Relaxed structures from a DFT study of interstitial B in GeO2 (P3121)

They can include metastable forms and reference structures, such as a clean host or a free molecule. Learned potentials proposed many of the starting structures, and made any amorphous part.

A periodic cell (BGe24O48, charge +3), relaxed in r2SCAN:
73
Lattice="-4.9875 -8.6387 0 -9.9751 0 0 0 0 -11.3487" pbc="T T T"
Ge -3.665 -6.08 -11.339
O -9.585 -5.001 -10.993
B -10.906 -4.817 -11.017
O -4.293 -4.529 -10.868
O -6.718 -0.279 -10.928
O -1.592 -0.533 -10.702
O -11.331 -3.584 -10.349
O -8.761 -7.41 -9.983
O -13.635 -7.117 -9.939
O -6.328 -2.881 -9.901
Ge -12.682 -8.535 -9.514
Ge -5.345 -4.267 -9.452
Ge -2.71 -0.036 -9.412
O -6.315 -5.657 -9.006
O -3.703 -1.434 -9.017
O -8.787 -1.173 -8.994
O -11.402 -5.515 -8.668
Ge -10.93 -3.855 -8.493
O -11.642 -8.28 -8.106
O -4.244 -3.994 -8.075
O -9.25 -3.713 -8.128
O -6.705 -8.284 -8.023
Ge -6.063 -6.697 -7.587
Ge -3.712 -2.413 -7.572
Ge -8.461 -2.197 -7.605
Ge -11.089 -6.782 -7.405
O -1.855 -2.725 -7.291
O -9.379 -6.954 -7.074
O -4.377 -6.908 -7.131
O -6.827 -2.528 -7.081
O -6.864 -6.01 -6.172
O -9.367 -1.584 -6.207
O -4.35 -1.703 -6.118
O -11.902 -6.095 -6.008
Ge -8.525 -6.272 -5.677
Ge -3.652 -6.262 -5.654
Ge -10.993 -1.902 -5.687
Ge -6.053 -1.889 -5.607
O -9.237 -4.709 -5.262
O -1.812 -0.414 -5.269
O -4.229 -4.666 -5.195
O -6.673 -0.318 -5.113
O -11.29 -3.055 -4.414
O -13.893 -7.361 -4.294
O -8.734 -7.296 -4.255
O -6.301 -2.982 -4.26
Ge -12.792 -8.628 -3.784
Ge -10.205 -4.335 -3.845
Ge -5.256 -4.324 -3.8
Ge -2.728 -0.015 -3.788
O -6.299 -5.662 -3.333
O -11.308 -5.592 -3.26
O -8.789 -1.371 -3.312
O -3.803 -1.323 -3.319
O -6.658 -8.303 -2.398
O -9.22 -3.993 -2.42
O -4.274 -3.971 -2.374
O -11.921 -8.183 -2.291
Ge -11.043 -6.723 -1.969
Ge -6.062 -6.703 -1.943
Ge -8.533 -2.442 -1.934
Ge -3.679 -2.386 -1.921
O -1.975 -2.677 -1.488
O -9.447 -7.159 -1.437
O -4.366 -6.828 -1.404
O -6.873 -2.623 -1.402
O -6.945 -6.058 -0.529
O -9.387 -1.87 -0.479
O -4.41 -1.664 -0.488
O -11.804 -5.697 -0.411
Ge -8.59 -6.429 -0.073
Ge -11.086 -1.989 -0.146
Ge -6.092 -1.876 -0.002

A periodic cell (BGe24O48, charge +1), relaxed in r2SCAN:
73
Lattice="-4.9875 -8.6387 0 -9.9751 0 0 0 0 -11.3487" pbc="T T T"
Ge -10.97 -1.963 -11.288
B -12.107 -7.771 -11.184
O -6.472 -0.396 -11.033
O -9.284 -4.744 -10.897
Ge -4.675 -6.176 -10.839
O -5.119 -3.878 -10.78
O -1.582 -0.363 -10.834
O -13.118 -7.751 -10.268
O -8.809 -7.369 -10.068
O -11.277 -3.053 -9.927
O -6.627 -2.327 -9.689
Ge -7.691 -8.611 -9.522
Ge -10.284 -4.433 -9.463
Ge -7.459 -0.6 -9.38
Ge -5.755 -3.834 -9.09
O -11.311 -5.796 -9.032
O -3.7 -1.331 -9.021
O -6.613 -5.342 -8.792
O -8.927 -1.288 -8.688
O -11.434 -8.54 -8.115
O -6.716 -8.114 -8.144
O -9.289 -4.075 -8.044
O -4.418 -3.778 -7.956
Ge -11.091 -6.874 -7.64
Ge -6.23 -6.548 -7.517
Ge -3.584 -2.277 -7.54
Ge -8.728 -2.529 -7.432
O -9.403 -6.923 -7.132
O -4.519 -6.744 -7.147
O -6.98 -2.804 -7.109
O -1.949 -2.619 -7.014
O -11.924 -6.21 -6.231
O -4.489 -1.532 -6.218
O -7.001 -6.009 -6.035
O -9.434 -1.89 -5.964
Ge -6.129 -1.966 -5.757
Ge -8.714 -6.213 -5.676
Ge -3.628 -6.242 -5.703
Ge -1.173 -1.939 -5.574
O -7.012 -0.49 -5.422
O -1.735 -0.305 -5.255
O -9.367 -4.658 -5.19
O -4.125 -4.643 -5.15
O -13.793 -7.312 -4.296
O -8.897 -7.312 -4.298
O -6.226 -2.944 -4.3
O -11.363 -2.959 -4.152
Ge -7.739 -8.563 -3.855
Ge -7.767 -0.045 -3.895
Ge -5.152 -4.237 -3.765
Ge -10.247 -4.251 -3.709
O -3.66 -1.353 -3.399
O -6.248 -5.544 -3.311
O -11.301 -5.563 -3.183
O -8.808 -1.232 -3.12
O -11.432 -8.408 -2.752
O -6.695 -8.222 -2.472
O -9.121 -3.927 -2.395
O -4.174 -3.871 -2.343
Ge -10.876 -6.877 -2.112
Ge -6.056 -6.667 -1.982
Ge -3.408 -2.33 -1.958
Ge -8.49 -2.385 -1.82
O -9.197 -6.913 -1.589
O -6.812 -2.69 -1.398
O -1.757 -2.607 -1.401
O -4.479 -6.758 -1.215
O -11.784 -6.708 -0.585
O -4.263 -1.534 -0.62
O -6.856 -6.073 -0.466
O -9.253 -1.801 -0.326
Ge -8.569 -6.265 -0.07
Ge -5.787 -2.22 -0.045

A periodic cell (BGe24O48, charge -1), relaxed in r2SCAN:
73
Lattice="-4.9875 -8.6387 0 -9.9751 0 0 0 0 -11.3487" pbc="T T T"
Ge -1.077 -1.835 -11.315
O -9.582 -4.844 -11.125
O -6.798 -0.232 -11.02
O -4.051 -4.413 -10.806
O -1.575 -0.235 -10.77
O -7.138 -5.299 -10.584
O -8.868 -7.438 -10.137
O -13.767 -7.143 -9.95
O -11.17 -2.869 -9.889
O -6.058 -2.64 -9.865
Ge -12.735 -8.515 -9.577
Ge -10.204 -4.312 -9.583
B -6.491 -5.592 -9.45
Ge -7.686 -8.544 -9.421
Ge -5.145 -4.116 -9.391
O -3.674 -1.382 -9.139
O -8.748 -1.223 -9.019
O -11.319 -5.507 -8.925
O -6.64 -6.74 -8.756
O -9.014 -3.948 -8.3
O -11.689 -8.22 -8.177
O -4.142 -3.838 -7.97
O -1.952 -0.238 -7.76
Ge -8.482 -2.371 -7.703
Ge -11.126 -6.657 -7.618
Ge -3.44 -2.263 -7.623
Ge -6.208 -7.409 -7.096
O -9.446 -6.883 -7.127
O -6.842 -2.649 -7.12
O -4.48 -7.189 -6.942
O -1.902 -2.82 -6.931
O -9.332 -1.747 -6.272
O -4.35 -1.519 -6.277
O -11.976 -6.065 -6.187
O -6.966 -6.221 -6.044
Ge -5.983 -1.914 -5.754
Ge -10.973 -1.977 -5.689
Ge -13.616 -6.328 -5.623
Ge -8.685 -6.307 -5.644
O -6.725 -0.38 -5.274
O -9.246 -4.715 -5.181
O -1.544 -0.322 -5.243
O -4.329 -4.791 -5.147
O -8.867 -7.48 -4.346
O -6.161 -2.918 -4.31
O -13.742 -7.36 -4.203
O -11.13 -2.905 -4.199
Ge -7.697 -0.076 -3.831
Ge -2.665 -0.025 -3.844
Ge -10.2 -4.324 -3.733
Ge -5.295 -4.347 -3.724
O -3.599 -1.462 -3.464
O -11.28 -5.643 -3.326
O -8.698 -1.435 -3.346
O -6.466 -5.531 -3.199
O -6.647 -8.239 -2.494
O -11.703 -8.317 -2.431
O -9.133 -3.991 -2.376
O -4.206 -3.948 -2.38
Ge -11.133 -6.726 -1.912
Ge -8.543 -2.408 -1.876
Ge -3.557 -2.37 -1.944
Ge -6.555 -6.6 -1.717
O -9.464 -6.963 -1.481
O -6.89 -2.655 -1.328
O -1.916 -2.574 -1.337
O -4.828 -6.701 -1.22
O -4.424 -1.479 -0.698
O -12.069 -5.999 -0.627
O -9.388 -1.658 -0.526
Ge -8.487 -6.255 -0.115
Ge -3.735 -6.053 -0.021
Ge -6.028 -1.781 -0.038

A periodic cell (BGe24O48, atomic moments summing to 0.8 μB), relaxed in r2SCAN:
73
Lattice="-4.9875 -8.6387 0 -9.9751 0 0 0 0 -11.3487" pbc="T T T"
Ge -6.215 -1.759 -11.25
B -9.923 -0.008 -11.16
O -4.252 -4.655 -10.819
O -1.188 -0.663 -10.799
O -9.238 -4.844 -10.722
O -6.596 -0.165 -10.63
O -4.595 -7.468 -10.522
O -8.491 -7.516 -10.097
O -11.399 -3.327 -9.974
O -6.264 -2.871 -9.868
Ge -2.42 -0.111 -9.522
Ge -5.274 -4.239 -9.437
Ge -10.288 -4.535 -9.325
Ge -12.619 -8.463 -9.204
O -3.479 -1.431 -9.099
O -8.684 -1.298 -9.03
O -6.321 -5.574 -8.949
O -11.209 -5.938 -8.825
O -6.486 -8.278 -8.105
O -9.281 -3.962 -8.001
O -4.236 -3.924 -8.044
O -11.507 -8.485 -7.766
Ge -6.01 -6.655 -7.588
Ge -8.603 -2.379 -7.629
Ge -3.537 -2.376 -7.6
Ge -10.956 -6.868 -7.326
O -4.298 -6.798 -7.175
O -6.945 -2.664 -7.113
O -9.239 -6.898 -6.992
O -1.9 -2.676 -7.047
O -4.442 -1.575 -6.309
O -9.396 -1.648 -6.222
O -6.784 -6.04 -6.13
O -11.825 -6.055 -6.023
Ge -6.114 -1.837 -5.794
Ge -11.034 -1.964 -5.662
Ge -13.538 -6.246 -5.65
Ge -8.445 -6.217 -5.562
O -1.751 -0.41 -5.202
O -9.129 -4.68 -5.067
O -4.167 -4.675 -5.124
O -6.741 -0.327 -5.147
O -13.88 -7.406 -4.37
O -6.294 -2.9 -4.399
O -11.236 -3.013 -4.27
O -8.746 -7.339 -4.235
Ge -5.358 -4.272 -3.884
Ge -7.833 -0.059 -3.776
Ge -2.763 -0.083 -3.798
Ge -10.18 -4.3 -3.685
O -6.525 -5.559 -3.515
O -8.867 -1.387 -3.28
O -3.808 -1.403 -3.332
O -11.285 -5.603 -3.215
O -11.798 -8.274 -2.394
O -6.749 -8.254 -2.407
O -4.617 -3.892 -2.33
O -9.265 -3.85 -2.262
Ge -6.224 -6.595 -2.13
Ge -11.178 -6.725 -1.859
Ge -3.81 -2.404 -1.871
O -4.493 -6.563 -1.806
Ge -8.896 -2.151 -1.647
O -9.502 -6.965 -1.374
O -2.198 -2.836 -1.37
O -7.243 -2.497 -1.117
O -9.12 -0.506 -0.751
O -6.936 -6.005 -0.622
O -4.583 -1.561 -0.542
O -12.07 -6.118 -0.44
Ge -3.839 -6.173 -0.225
Ge -10.885 -2.604 -0.183
Ge -8.565 -6.318 -0.037

A periodic cell (BGe24O48, charge +2, atomic moments summing to 0.8 μB), relaxed in r2SCAN:
73
Lattice="-4.9875 -8.6387 0 -9.9751 0 0 0 0 -11.3487" pbc="T T T"
Ge -3.563 -6.157 -11.328
Ge -6.044 -1.924 -11.331
O -9.495 -5.079 -11.072
B -10.817 -4.884 -11.14
O -6.687 -0.349 -10.877
O -4.172 -4.605 -10.821
O -11.309 -3.678 -10.666
O -1.537 -0.664 -10.635
O -8.688 -7.496 -10.01
O -13.643 -7.238 -9.97
O -6.29 -2.985 -9.935
Ge -12.681 -8.632 -9.473
Ge -5.271 -4.327 -9.442
Ge -2.683 -0.143 -9.392
O -6.253 -5.723 -9.032
O -8.804 -1.257 -8.984
O -3.749 -1.464 -8.944
O -11.374 -5.557 -8.816
Ge -11.119 -3.796 -8.576
O -11.664 -8.297 -8.07
O -9.412 -3.79 -8.071
O -6.718 -8.325 -7.99
O -4.268 -3.996 -8.01
Ge -6.085 -6.73 -7.582
Ge -8.629 -2.289 -7.564
Ge -11.106 -6.737 -7.496
Ge -3.758 -2.407 -7.459
O -9.416 -6.952 -7.067
O -4.407 -6.933 -7.091
O -6.973 -2.573 -7.055
O -2.031 -2.673 -6.959
O -6.903 -5.98 -6.209
O -9.469 -1.559 -6.182
O -11.921 -6.022 -6.097
O -4.516 -1.637 -6.097
Ge -8.568 -6.215 -5.705
Ge -3.648 -6.208 -5.673
Ge -6.205 -1.867 -5.624
Ge -1.116 -1.855 -5.597
O -9.237 -4.636 -5.28
O -4.252 -4.613 -5.225
O -1.828 -0.323 -5.167
O -6.784 -0.28 -5.144
O -13.867 -7.241 -4.25
O -11.265 -2.984 -4.269
O -6.37 -2.958 -4.251
O -8.75 -7.169 -4.226
Ge -12.828 -8.57 -3.772
Ge -10.172 -4.289 -3.833
Ge -5.261 -4.257 -3.819
Ge -7.758 -8.538 -3.728
O -11.225 -5.598 -3.262
O -6.267 -5.609 -3.316
O -8.803 -1.32 -3.289
O -3.903 -1.166 -3.271
O -6.652 -8.229 -2.371
O -9.135 -3.981 -2.437
O -4.24 -3.889 -2.425
O -11.871 -8.2 -2.317
Ge -10.944 -6.77 -2.009
Ge -3.66 -2.304 -1.95
Ge -5.992 -6.653 -1.937
Ge -8.472 -2.422 -1.949
O -1.925 -2.478 -1.657
O -9.354 -7.242 -1.47
O -4.294 -6.807 -1.432
O -6.805 -2.599 -1.433
O -6.873 -6.051 -0.51
O -11.716 -5.843 -0.467
O -9.333 -1.864 -0.5
O -4.353 -1.712 -0.437
Ge -11.038 -2.051 -0.208
Ge -8.508 -6.508 -0.088

A periodic cell (BGe24O48, charge +3), relaxed in r2SCAN:
73
Lattice="-4.9875 -8.6387 0 -9.9751 0 0 0 0 -11.3487" pbc="T T T"
Ge -6.414 -1.801 -11.256
Ge -1.109 -1.756 -11.198
O -4.216 -4.446 -10.976
O -9.223 -4.598 -10.9
O -6.906 -0.185 -10.836
O -1.724 -0.21 -10.709
O -11.37 -3.008 -10.018
O -8.85 -7.205 -9.917
O -13.781 -7.041 -9.84
O -6.426 -2.874 -9.833
Ge -10.203 -4.251 -9.473
Ge -5.275 -4.113 -9.397
Ge -12.783 -8.42 -9.346
Ge -7.75 -8.427 -9.325
O -6.136 -5.57 -8.997
O -11.26 -5.55 -8.956
O -8.762 -1.198 -8.929
O -3.759 -1.154 -8.78
O -9.139 -3.858 -8.118
O -11.673 -8.177 -8.01
O -6.668 -8.12 -7.982
O -4.197 -3.804 -8.043
Ge -10.978 -6.614 -7.579
Ge -8.436 -2.332 -7.61
Ge -5.931 -6.584 -7.544
Ge -3.425 -2.319 -7.523
O -9.267 -6.833 -7.216
O -4.26 -6.885 -7.104
O -1.78 -2.7 -7.097
O -6.752 -2.608 -7.073
O -11.736 -6.004 -6.101
O -6.788 -5.909 -6.147
O -9.207 -1.729 -6.132
O -4.268 -1.698 -5.918
Ge -8.475 -6.23 -5.755
Ge -10.869 -2.043 -5.693
Ge -13.405 -6.32 -5.644
Ge -6.083 -2.103 -5.534
O -1.721 -0.523 -5.3
O -4.133 -4.795 -5.092
O -9.075 -4.725 -5.096
O -6.49 -0.506 -4.956
Ge -3.362 -0.521 -4.715
O -8.846 -7.506 -4.549
O -13.697 -7.453 -4.325
O -11.197 -3.06 -4.295
O -6.189 -3.194 -4.163
Ge -10.241 -4.457 -3.804
Ge -5.236 -4.622 -3.742
Ge -7.702 -0.107 -3.709
O -11.287 -5.799 -3.373
O -6.276 -5.979 -3.306
O -8.745 -1.478 -3.344
O -3.489 -1.34 -3.134
O -4.171 -4.261 -2.325
O -9.408 -4.043 -2.292
O -11.807 -8.33 -2.239
B -2.522 -1.089 -2.242
O -1.697 -0.01 -2.188
Ge -11.146 -6.738 -1.882
Ge -8.702 -2.492 -1.904
Ge -6.186 -6.975 -1.841
O -9.487 -6.973 -1.365
O -4.508 -7.077 -1.304
O -7.074 -2.701 -1.265
O -2.33 -2.182 -1.269
Ge -3.942 -3.161 -1.029
O -12.018 -5.846 -0.602
O -9.525 -1.629 -0.583
O -6.98 -6.102 -0.54
O -4.698 -1.739 -0.395
Ge -8.659 -6.201 -0.013
Ge -3.655 -6.226 -0.034

A periodic cell (BGe24O48, charge +2, atomic moments summing to 0.8 μB), relaxed in r2SCAN:
73
Lattice="-4.9875 -8.6387 0 -9.9751 0 0 0 0 -11.3487" pbc="T T T"
Ge -3.703 -6.262 -11.326
Ge -8.487 -5.995 -11.287
O -4.228 -4.646 -10.874
O -6.856 -0.403 -10.869
O -1.744 -0.317 -10.887
O -9.163 -4.492 -10.724
O -8.827 -7.269 -10.121
O -11.394 -2.968 -9.964
O -13.877 -7.289 -9.883
O -6.309 -2.967 -9.883
Ge -7.755 -8.561 -9.51
Ge -12.817 -8.586 -9.385
Ge -5.203 -4.269 -9.445
Ge -10.283 -4.188 -9.381
O -6.228 -5.624 -8.984
O -3.869 -1.197 -9.005
O -11.286 -5.56 -8.863
O -8.781 -1.331 -8.923
O -6.726 -8.217 -8.108
O -4.195 -3.881 -8.058
O -11.757 -8.193 -8.017
O -9.282 -3.897 -7.969
Ge -10.986 -6.689 -7.563
Ge -5.971 -6.71 -7.627
Ge -3.605 -2.277 -7.628
Ge -8.553 -2.369 -7.503
O -1.893 -2.439 -7.247
O -9.332 -7.051 -7.141
O -4.289 -6.955 -7.083
O -6.868 -2.602 -7.08
O -6.771 -6.064 -6.181
O -4.377 -1.668 -6.158
O -9.387 -1.683 -6.107
O -11.802 -5.985 -5.972
Ge -8.439 -6.366 -5.76
Ge -1.119 -1.905 -5.755
Ge -6.044 -1.941 -5.659
Ge -13.612 -6.361 -5.564
O -9.236 -4.824 -5.398
O -4.131 -4.755 -5.089
O -6.732 -0.404 -5.139
O -1.645 -0.389 -5.064
Ge -10.86 -4.833 -4.761
O -11.479 -3.22 -4.603
O -8.748 -7.346 -4.334
O -6.272 -3.047 -4.301
O -13.695 -7.394 -4.162
Ge -5.257 -4.367 -3.764
Ge -2.785 -0.057 -3.76
Ge -7.728 -0.161 -3.696
O -6.28 -5.739 -3.347
O -8.828 -1.485 -3.298
O -3.841 -1.393 -3.332
O -10.92 -5.661 -3.207
O -9.277 -4.114 -2.429
O -11.665 -8.555 -2.309
O -6.943 -8.248 -2.265
B -9.922 -5.306 -2.349
O -4.31 -3.998 -2.325
Ge -6.129 -6.734 -1.896
Ge -8.694 -2.543 -1.895
Ge -3.693 -2.41 -1.892
O -4.488 -7.034 -1.357
O -9.527 -6.307 -1.434
O -7.033 -2.8 -1.359
O -2.018 -2.607 -1.413
Ge -11.043 -7.67 -0.916
O -6.853 -5.877 -0.512
O -9.484 -1.789 -0.515
O -4.575 -1.649 -0.547
O -11.975 -6.228 -0.427
Ge -6.208 -2.04 -0.012
Ge -1.19 -1.915 -0.02

A periodic cell (BGe24O48, charge +1), relaxed in r2SCAN:
73
Lattice="-4.9875 -8.6387 0 -9.9751 0 0 0 0 -11.3487" pbc="T T T"
Ge -13.713 -6.631 -11.287
Ge -1.127 -1.667 -11.301
O -4.155 -4.897 -10.956
O -9.301 -4.59 -10.92
O -6.674 -0.36 -10.888
O -1.528 -0.126 -10.587
O -11.434 -3.005 -10.173
O -6.146 -2.972 -10.118
O -8.723 -7.143 -9.971
O -13.693 -7.449 -9.773
Ge -5.161 -4.303 -9.571
Ge -10.341 -4.255 -9.535
Ge -7.599 -0.139 -9.384
Ge -7.728 -8.447 -9.344
O -6.149 -5.658 -9.052
O -11.323 -5.65 -9.064
O -8.682 -1.445 -8.961
O -3.792 -1.182 -9.006
O -4.151 -3.875 -8.197
O -9.418 -3.931 -8.061
O -11.574 -8.299 -8.033
O -6.815 -8.129 -7.875
Ge -11.042 -6.657 -7.629
Ge -3.621 -2.287 -7.636
Ge -6.054 -6.584 -7.54
Ge -8.671 -2.442 -7.5
O -9.36 -6.823 -7.157
O -1.953 -2.479 -7.12
O -4.4 -6.904 -7.044
O -6.992 -2.718 -7.034
O -11.848 -5.988 -6.197
O -6.925 -5.796 -6.221
O -4.472 -1.684 -6.213
O -9.48 -1.663 -6.137
Ge -13.508 -6.216 -5.674
Ge -8.571 -6.194 -5.704
Ge -6.13 -1.941 -5.7
Ge -1.192 -1.87 -5.645
O -4.198 -4.65 -5.19
O -9.199 -4.625 -5.178
O -6.812 -0.387 -5.239
O -1.817 -0.339 -5.058
O -8.921 -7.313 -4.378
O -11.377 -3.014 -4.311
O -13.715 -7.23 -4.236
O -6.204 -2.926 -4.23
Ge -5.414 -4.457 -3.925
Ge -10.26 -4.279 -3.825
Ge -7.783 -0.019 -3.819
Ge -7.804 -8.497 -3.684
O -6.562 -5.757 -3.591
O -8.868 -1.301 -3.309
O -11.337 -5.574 -3.249
O -3.855 -1.062 -2.863
O -11.698 -8.333 -2.438
O -6.882 -7.988 -2.299
O -4.708 -4.738 -2.276
O -9.373 -3.881 -2.347
Ge -11.068 -6.772 -1.972
Ge -6.074 -6.442 -1.99
Ge -8.665 -2.336 -1.891
B -3.458 -1.476 -1.64
O -6.968 -2.573 -1.49
Ge -3.108 -4.227 -1.407
O -2.141 -1.794 -1.406
O -4.644 -7.277 -1.272
O -9.456 -6.939 -1.341
O -12.179 -6.078 -0.719
O -6.938 -5.706 -0.609
O -4.343 -1.817 -0.631
O -9.425 -1.632 -0.463
Ge -6.047 -1.891 -0.165
Ge -8.551 -6.111 -0.046

A periodic cell (BGe24O48, charge -1), relaxed in r2SCAN:
73
Lattice="-4.9875 -8.6387 0 -9.9751 0 0 0 0 -11.3487" pbc="T T T"
Ge -8.565 -6.23 -11.297
Ge -1.199 -1.952 -11.313
O -4.556 -4.616 -11.061
O -6.846 -0.148 -11.006
O -9.257 -4.651 -10.929
O -1.77 -0.352 -10.875
O -8.731 -7.264 -9.882
O -13.717 -7.028 -9.892
O -6.131 -2.527 -9.935
O -11.183 -2.921 -9.832
Ge -5.393 -4.093 -9.587
Ge -12.723 -8.437 -9.53
Ge -7.662 -8.596 -9.387
Ge -10.084 -4.229 -9.421
O -6.95 -4.88 -9.125
O -3.713 -1.321 -9.013
O -11.14 -5.514 -8.861
O -8.771 -0.992 -8.755
O -4.126 -4.001 -8.373
O -11.59 -8.16 -8.18
B -7.546 -4.053 -8.147
O -8.912 -3.893 -8.139
O -6.623 -8.244 -8.043
Ge -5.746 -6.68 -7.594
Ge -3.704 -2.442 -7.646
Ge -10.926 -6.654 -7.54
O -6.706 -3.477 -7.259
O -9.276 -6.976 -7.068
O -2.109 -2.759 -6.987
Ge -8.392 -0.926 -6.97
O -14.05 -7.794 -6.633
O -4.745 -1.795 -6.399
O -6.772 -6.206 -6.095
O -11.8 -6.077 -6.117
O -9.549 -1.927 -6.069
Ge -6.458 -2.101 -5.993
Ge -8.437 -6.342 -5.632
Ge -1.245 -2.037 -5.639
Ge -13.382 -6.549 -5.503
O -4.253 -5.007 -5.307
O -9.184 -4.789 -5.208
O -1.845 -0.446 -5.193
O -6.548 -0.501 -4.948
O -6.396 -3.176 -4.526
O -8.8 -7.34 -4.209
O -11.324 -3.116 -4.23
Ge -5.312 -4.441 -3.994
O -13.506 -7.324 -3.936
Ge -10.207 -4.417 -3.83
Ge -2.791 -0.054 -3.764
Ge -7.561 -0.138 -3.59
O -3.759 -1.462 -3.393
O -11.229 -5.749 -3.293
O -6.313 -5.74 -3.318
O -8.771 -1.357 -3.193
O -4.309 -4.022 -2.563
O -6.75 -8.348 -2.364
O -9.224 -4.042 -2.398
O -11.567 -8.364 -2.18
Ge -3.662 -2.494 -1.976
Ge -6.115 -6.768 -1.904
Ge -11.086 -6.704 -1.821
Ge -8.656 -2.48 -1.847
O -4.465 -7.033 -1.344
O -9.425 -6.941 -1.308
O -2.049 -2.76 -1.293
O -6.972 -2.64 -1.348
O -4.462 -1.588 -0.68
O -6.904 -6.056 -0.488
O -11.992 -5.872 -0.541
O -9.492 -1.774 -0.465
Ge -3.692 -6.116 -0.055
Ge -6.119 -1.688 -0.13

A periodic cell (BGe24O48, charge -1), relaxed in r2SCAN:
73
Lattice="-4.9875 -8.6387 0 -9.9751 0 0 0 0 -11.3487" pbc="T T T"
Ge -8.655 -6.261 -11.326
Ge -13.618 -6.407 -11.199
O -4.27 -4.778 -10.909
O -9.315 -4.676 -10.904
O -6.867 -0.46 -10.905
O -1.856 -0.352 -10.918
O -11.415 -2.995 -10.073
O -8.801 -7.245 -9.858
O -6.218 -2.991 -9.896
O -13.847 -7.347 -9.705
Ge -7.759 -8.606 -9.459
Ge -5.204 -4.355 -9.468
Ge -10.313 -4.251 -9.506
Ge -7.739 -0.037 -9.433
O -6.242 -5.669 -8.952
O -8.708 -1.428 -8.999
O -3.824 -1.299 -8.993
O -11.333 -5.562 -8.931
O -11.583 -8.313 -8.137
O -6.71 -8.262 -8.071
O -4.135 -3.985 -8.106
O -9.3 -3.91 -8.096
Ge -11.069 -6.711 -7.624
Ge -3.601 -2.383 -7.616
Ge -6.106 -6.69 -7.519
Ge -8.591 -2.395 -7.535
O -9.401 -6.859 -7.068
O -1.905 -2.465 -7.133
O -6.961 -2.728 -6.98
O -4.488 -7 -6.92
O -9.425 -1.443 -6.292
O -11.927 -6.099 -6.23
O -6.945 -5.849 -6.216
O -4.42 -1.759 -6.2
Ge -1.149 -1.526 -5.838
Ge -8.619 -6.015 -5.728
Ge -13.554 -6.263 -5.594
Ge -6.045 -2.086 -5.593
O -9.211 -4.38 -5.382
O -1.891 -0.007 -5.338
O -6.662 -0.475 -5.191
O -4.196 -4.702 -5.093
O -11.153 -2.434 -4.33
O -13.578 -7.359 -4.194
O -8.781 -6.936 -4.228
O -6.125 -3.093 -4.179
Ge -10.242 -3.9 -4.037
O -11.583 -5.018 -3.938
Ge -7.815 -8.371 -3.831
Ge -7.607 -0.121 -3.75
Ge -4.812 -4.21 -3.461
O -3.9 -1.029 -3.384
O -8.682 -1.454 -3.331
O -6.036 -5.427 -3.001
B -12.19 -5.464 -2.823
O -6.72 -8.142 -2.477
O -9.408 -3.947 -2.484
O -3.434 -5.17 -2.408
O -11.616 -8.509 -2.306
Ge -3.853 -2.345 -2.155
Ge -8.664 -2.458 -1.877
Ge -6.047 -6.674 -1.778
Ge -11.2 -6.854 -1.704
O -2.153 -2.551 -1.57
O -9.467 -7.04 -1.325
O -7.061 -2.84 -1.279
O -4.547 -7.284 -1.086
O -9.59 -1.741 -0.566
O -4.541 -1.723 -0.61
O -6.976 -6.015 -0.419
Ge -1.32 -1.933 -0.151
O -11.886 -6.483 -0.078
Ge -6.164 -1.996 -0.01

A periodic cell (BGe24O48, atomic moments summing to 0.8 μB), relaxed in r2SCAN:
73
Lattice="-4.9875 -8.6387 0 -9.9751 0 0 0 0 -11.3487" pbc="T T T"
Ge -1.151 -1.918 -11.325
Ge -8.343 -5.891 -11.243
O -6.893 -0.654 -10.992
O -4.017 -4.803 -10.855
O -1.756 -0.336 -10.86
O -9.027 -4.404 -10.624
O -8.695 -7.156 -10.064
O -13.801 -7.473 -9.978
O -6.262 -3.2 -9.971
O -11.362 -3.009 -9.959
Ge -7.732 -8.521 -9.474
Ge -5.073 -4.417 -9.501
Ge -7.785 -0.179 -9.512
Ge -10.3 -4.296 -9.383
O -11.247 -5.732 -9.056
O -6.124 -5.714 -8.951
O -8.854 -1.463 -8.962
O -3.855 -1.172 -9.018
O -11.53 -8.514 -8.307
O -6.707 -8.252 -8.05
O -4.152 -3.873 -8.102
O -9.45 -3.955 -7.875
Ge -11.158 -6.863 -7.643
Ge -3.667 -2.249 -7.63
Ge -5.986 -6.732 -7.531
Ge -8.678 -2.427 -7.491
O -9.417 -7.038 -7.179
O -1.979 -2.404 -7.162
O -4.292 -6.928 -7.016
O -6.998 -2.678 -7.038
O -6.891 -6.049 -6.175
O -4.506 -1.643 -6.196
O -9.472 -1.644 -6.123
Ge -8.59 -6.329 -5.796
O -11.883 -5.757 -5.728
Ge -6.176 -1.883 -5.69
Ge -1.185 -1.86 -5.685
Ge -3.639 -6.206 -5.538
O -9.283 -4.773 -5.299
O -4.405 -4.66 -5.221
O -6.884 -0.336 -5.226
O -1.685 -0.309 -5.044
Ge -10.898 -4.749 -4.586
O -11.506 -3.11 -4.469
O -8.82 -7.313 -4.342
O -13.821 -7.285 -4.172
O -6.337 -2.895 -4.243
Ge -5.351 -4.271 -3.785
Ge -7.853 -0.063 -3.752
Ge -7.776 -8.574 -3.717
O -8.957 -1.405 -3.366
O -6.349 -5.617 -3.25
O -3.816 -1.291 -3.257
O -10.855 -5.636 -3.057
O -4.205 -3.987 -2.472
O -9.493 -3.865 -2.428
O -11.881 -8.594 -2.33
B -9.821 -5.148 -2.256
O -6.898 -8.142 -2.246
Ge -8.707 -2.383 -1.927
Ge -3.607 -2.43 -1.922
Ge -6.051 -6.648 -1.841
O -9.166 -6.06 -1.472
O -4.386 -6.992 -1.436
O -7.079 -2.896 -1.444
O -1.943 -2.587 -1.408
Ge -10.761 -7.88 -1.062
O -4.519 -1.93 -0.499
O -9.464 -1.67 -0.502
O -11.77 -6.437 -0.447
O -6.652 -5.871 -0.357
Ge -6.195 -2.231 -0.073
Ge -13.452 -6.413 -0.024
